Relaxed structures: CoTeI

Sheets with different numbers of (100) layers were taken from layered CoTeI, stacked as in the bulk. Indices refer to the conventional cell of the ordered crystal (C2/m). On the hexagonal axes of the simpler crystal in which Te and I aren't told apart, (100) is of the type {0001}. Each sheet stands free in vacuum, and its atoms and in-plane lattice relaxed.

CoTeI (C2/m), relaxed in rVV10 (VASP):
{"group": "C2/m", "cell": {"a": 14.033, "b": 3.83, "c": 6.796, "beta": 118.77}, "sites": [["Co", "4i", 0.2484, 0, 0.2426], ["I", "4i", 0.1266, 0.5, 0.3011], ["Te", "4i", 0.1458, 0, 0.8156]]}

CoTeI (C2/m), relaxed in LDA+U (our DFT code):
{"group": "C2/m", "cell": {"a": 13.722, "b": 3.691, "c": 6.522, "beta": 118.36}, "sites": [["Co", "4i", 0.2474, 0, 0.2462], ["I", "4i", 0.1298, 0.5, 0.9586], ["Te", "4i", 0.1469, 0, 0.478]]}

CoTeI (C2/m), relaxed in LDA (CP2K):
{"group": "C2/m", "cell": {"a": 13.515, "b": 3.741, "c": 6.621, "beta": 119.26}, "sites": [["Co", "4i", 0.2484, 0, 0.2527], ["I", "4i", 0.1268, 0.5, 0.9536], ["Te", "4i", 0.1444, 0, 0.4762]]}

A sheet of CoTeI (C2/m), 1 layer, relaxed in r2SCAN+rVV10 (our DFT code):
6
Lattice="6.6172 0 0 0 3.7301 0 0 0 16.0274" pbc="T T F"
I 1.138 1.865 6.506
Te 4.445 0 6.735
Co 6.602 0 8.002
Co 3.339 1.865 8.026
Te 5.496 1.865 9.292
I 2.186 0 9.521

A sheet of CoTeI (C2/m), 1 layer, relaxed in rVV10 (VASP):
6
Lattice="6.7465 0 0 0 3.7998 0 0 0 16.0274" pbc="T T F"
I 1.165 1.9 6.473
Te 4.532 0 6.718
Co 6.719 0 8.007
Co 3.416 1.9 8.021
Te 5.604 1.9 9.31
I 2.224 0 9.554

A sheet of CoTeI (C2/m), 1 layer, relaxed in LDA+U (our DFT code):
6
Lattice="6.4795 0 0 0 3.6672 0 0 0 16.0274" pbc="T T F"
I 1.111 1.834 6.549
Te 4.348 0 6.759
Co 0.019 0 7.988
Co 3.236 1.834 8.04
Te 5.386 1.834 9.269
I 2.144 0 9.479

A sheet of CoTeI (C2/m), 1 layer, relaxed in LDA (CP2K):
6
Lattice="6.5732 0 0 0 3.7088 0 0 0 16.0274" pbc="T T F"
I 1.135 1.854 6.54
Te 4.413 0 6.757
Co 6.557 0 8.008
Co 3.318 1.854 8.02
Te 5.462 1.854 9.27
I 2.167 0 9.487

A sheet of CoTeI (C2/m), 2 layers, relaxed in r2SCAN+rVV10 (our DFT code):
12
Lattice="6.627 0 0 0 3.7362 0 0 0 22.1561" pbc="T T F"
I 1.13 1.868 6.403
Te 4.442 0 6.642
Co 6.603 0 7.904
Co 3.337 1.868 7.933
Te 5.501 1.868 9.193
I 2.175 0 9.408
I 4.483 0 12.748
Te 1.158 1.868 12.964
Co 3.321 1.868 14.224
Co 0.056 0 14.252
Te 2.216 0 15.514
I 5.528 1.868 15.754

A sheet of CoTeI (C2/m), 2 layers, relaxed in rVV10 (VASP):
12
Lattice="6.7675 0 0 0 3.8118 0 0 0 22.1561" pbc="T T F"
I 1.191 1.906 6.423
Te 4.569 0 6.686
Co 6.763 0 7.967
Co 3.453 1.906 7.991
Te 5.652 1.906 9.267
I 2.24 0 9.485
I 4.56 0 12.672
Te 1.147 1.906 12.889
Co 0.037 0 14.189
Co 3.346 1.906 14.165
Te 2.23 0 15.47
I 5.609 1.906 15.733

A sheet of CoTeI (C2/m), 2 layers, relaxed in LDA+U (our DFT code):
12
Lattice="6.499 0 0 0 3.6785 0 0 0 22.1561" pbc="T T F"
I 1.126 1.839 6.574
Te 4.374 0 6.792
Co 0.03 0 8.016
Co 3.261 1.839 8.072
Te 5.42 1.839 9.294
I 2.158 0 9.491
I 4.372 0 12.665
Te 1.109 1.839 12.862
Co 0 0 14.141
Co 3.269 1.839 14.084
Te 2.156 0 15.364
I 5.404 1.839 15.582

A sheet of CoTeI (C2/m), 2 layers, relaxed in LDA (CP2K):
12
Lattice="6.5947 0 0 0 3.7232 0 0 0 22.1561" pbc="T T F"
I 1.161 1.862 6.627
Te 4.449 0 6.86
Co 0.005 0 8.102
Co 3.355 1.862 8.127
Te 5.512 1.862 9.363
I 2.186 0 9.555
I 4.44 0 12.601
Te 1.114 1.862 12.793
Co 3.27 1.862 14.029
Co 0.026 0 14.054
Te 2.177 0 15.296
I 5.465 1.862 15.529

A sheet of CoTeI (C2/m), 3 layers, relaxed in r2SCAN+rVV10 (our DFT code):
18
Lattice="6.6308 0 0 0 3.7385 0 0 0 28.2849" pbc="T T F"
I 1.154 1.869 6.32
Te 4.468 0 6.559
Co 6.63 0 7.82
Co 3.363 1.869 7.849
Te 5.527 1.869 9.108
I 2.199 0 9.323
I 4.477 0 12.644
Te 1.15 1.869 12.868
Co 3.315 1.869 14.127
Co 0.048 0 14.158
Te 2.213 0 15.417
I 5.516 1.869 15.64
I 1.164 1.869 18.962
Te 4.466 0 19.176
Co 0 0 20.436
Co 3.363 1.869 20.465
Te 5.525 1.869 21.726
I 2.208 0 21.965

A sheet of CoTeI (C2/m), 3 layers, relaxed in rVV10 (VASP):
18
Lattice="6.7773 0 0 0 3.8171 0 0 0 28.2849" pbc="T T F"
I 1.206 1.909 6.401
Te 4.589 0 6.665
Co 0.007 0 7.943
Co 3.472 1.909 7.968
Te 5.674 1.909 9.242
I 2.255 0 9.459
I 4.59 0 12.62
Te 1.173 1.909 12.855
Co 3.374 1.909 14.126
Co 0.062 0 14.158
Te 2.264 0 15.43
I 5.624 1.909 15.665
I 1.182 1.909 18.826
Te 4.54 0 19.043
Co 6.742 0 20.317
Co 3.429 1.909 20.342
Te 5.625 1.909 21.62
I 2.231 0 21.884

A sheet of CoTeI (C2/m), 3 layers, relaxed in LDA+U (our DFT code):
18
Lattice="6.505 0 0 0 3.6833 0 0 0 28.2849" pbc="T T F"
I 1.095 1.842 6.614
Te 4.345 0 6.831
Co 6.503 0 8.053
Co 3.232 1.842 8.11
Te 5.394 1.842 9.329
I 2.129 0 9.528
I 4.387 0 12.686
Te 1.122 1.842 12.894
Co 3.284 1.842 14.112
Co 0.014 0 14.173
Te 2.176 0 15.391
I 5.416 1.842 15.599
I 1.17 1.842 18.757
Te 4.409 0 18.956
Co 0.066 0 20.174
Co 3.3 1.842 20.232
Te 5.458 1.842 21.453
I 2.203 0 21.671

A sheet of CoTeI (C2/m), 3 layers, relaxed in LDA (CP2K):
18
Lattice="6.6012 0 0 0 3.7289 0 0 0 28.2849" pbc="T T F"
I 1.138 1.864 6.725
Te 4.428 0 6.956
Co 6.581 0 8.197
Co 3.335 1.864 8.222
Te 5.494 1.864 9.456
I 2.165 0 9.65
I 4.465 0 12.684
Te 1.137 1.864 12.892
Co 3.296 1.864 14.127
Co 0.051 0 14.158
Te 2.21 0 15.393
I 5.483 1.864 15.601
I 1.183 1.864 18.635
Te 4.455 0 18.829
Co 0.013 0 20.063
Co 3.367 1.864 20.088
Te 5.52 1.864 21.328
I 2.209 0 21.56
